Relaxed structures: CoPdZn6

One point defect at a time was put into CoPdZn6: Co vacancy; Pd vacancy. The perfect cell has 32 atoms. Its lattice was held, and the atoms relaxed.

CoPdZn6 (P4/mmm), relaxed in r2SCAN:
{"group": "P4/mmm", "cell": {"a": 3.75, "c": 7.476}, "sites": [["Co", "1a", 0, 0, 0], ["Pd", "1b", 0, 0, 0.5], ["Zn", "1c", 0.5, 0.5, 0], ["Zn", "1d", 0.5, 0.5, 0.5], ["Zn", "4i", 0, 0.5, 0.2376]]}

CoPdZn6 (P4/mmm), relaxed in r2SCAN+rVV10:
{"group": "P4/mmm", "cell": {"a": 3.735, "c": 7.441}, "sites": [["Co", "1a", 0, 0, 0], ["Pd", "1b", 0, 0, 0.5], ["Zn", "1c", 0.5, 0.5, 0], ["Zn", "1d", 0.5, 0.5, 0.5], ["Zn", "4i", 0, 0.5, 0.2378]]}

A neutral Co vacancy in CoPdZn6 (P4/mmm), 32-atom cell, relaxed in r2SCAN:
{"group": "I4/mmm", "cell": {"a": 7.501, "c": 14.952}, "sites": [["Co", "2b", 0, 0, 0.5], ["Co", "4c", 0, 0.5, 0], ["Pd", "4d", 0, 0.5, 0.25], ["Pd", "4e", 0, 0, 0.2431], ["Zn", "8f", 0.25, 0.25, 0.25], ["Zn", "8h", 0.2451, 0.2451, 0.5], ["Zn", "16n", 0, 0.2477, 0.38], ["Zn", "16n", 0, 0.2535, 0.1178]]}

A neutral Co vacancy in CoPdZn6 (P4/mmm), 32-atom cell, relaxed in PBEsol:
{"group": "I4/mmm", "cell": {"a": 7.464, "c": 14.905}, "sites": [["Co", "2b", 0, 0, 0.5], ["Co", "4c", 0, 0.5, 0], ["Pd", "4d", 0, 0.5, 0.25], ["Pd", "4e", 0, 0, 0.2438], ["Zn", "8f", 0.25, 0.25, 0.25], ["Zn", "8h", 0.2456, 0.2456, 0.5], ["Zn", "16n", 0, 0.248, 0.3798], ["Zn", "16n", 0, 0.2528, 0.1179]]}

A neutral Co vacancy in CoPdZn6 (P4/mmm), 32-atom cell, relaxed in r2SCAN+rVV10:
{"group": "I4/mmm", "cell": {"a": 7.47, "c": 14.881}, "sites": [["Co", "2b", 0, 0, 0.5], ["Co", "4c", 0, 0.5, 0], ["Pd", "4d", 0, 0.5, 0.25], ["Pd", "4e", 0, 0, 0.2439], ["Zn", "8f", 0.25, 0.25, 0.25], ["Zn", "8h", 0.2456, 0.2456, 0.5], ["Zn", "16n", 0, 0.248, 0.38], ["Zn", "16n", 0, 0.2528, 0.1179]]}

A neutral Pd vacancy in CoPdZn6 (P4/mmm), 32-atom cell, relaxed in r2SCAN:
{"group": "I4/mmm", "cell": {"a": 7.501, "c": 14.952}, "sites": [["Co", "4d", 0, 0.5, 0.25], ["Co", "4e", 0, 0, 0.25], ["Pd", "2b", 0, 0, 0.5], ["Pd", "4c", 0, 0.5, 0], ["Zn", "8f", 0.25, 0.25, 0.25], ["Zn", "8h", 0.2436, 0.2436, 0], ["Zn", "16n", 0, 0.2479, 0.1305], ["Zn", "16n", 0, 0.2508, 0.3699]]}

A neutral Pd vacancy in CoPdZn6 (P4/mmm), 32-atom cell, relaxed in PBEsol:
{"group": "I4/mmm", "cell": {"a": 7.464, "c": 14.905}, "sites": [["Co", "4d", 0, 0.5, 0.25], ["Co", "4e", 0, 0, 0.25], ["Pd", "2b", 0, 0, 0.5], ["Pd", "4c", 0, 0.5, 0], ["Zn", "8f", 0.25, 0.25, 0.25], ["Zn", "8h", 0.2434, 0.2434, 0], ["Zn", "16n", 0, 0.2476, 0.1301], ["Zn", "16n", 0, 0.2508, 0.3702]]}

A neutral Pd vacancy in CoPdZn6 (P4/mmm), 32-atom cell, relaxed in r2SCAN+rVV10:
{"group": "I4/mmm", "cell": {"a": 7.47, "c": 14.881}, "sites": [["Co", "4d", 0, 0.5, 0.25], ["Co", "4e", 0, 0, 0.2502], ["Pd", "2b", 0, 0, 0.5], ["Pd", "4c", 0, 0.5, 0], ["Zn", "8f", 0.25, 0.25, 0.25], ["Zn", "8h", 0.2432, 0.2432, 0], ["Zn", "16n", 0, 0.2476, 0.1303], ["Zn", "16n", 0, 0.2508, 0.37]]}
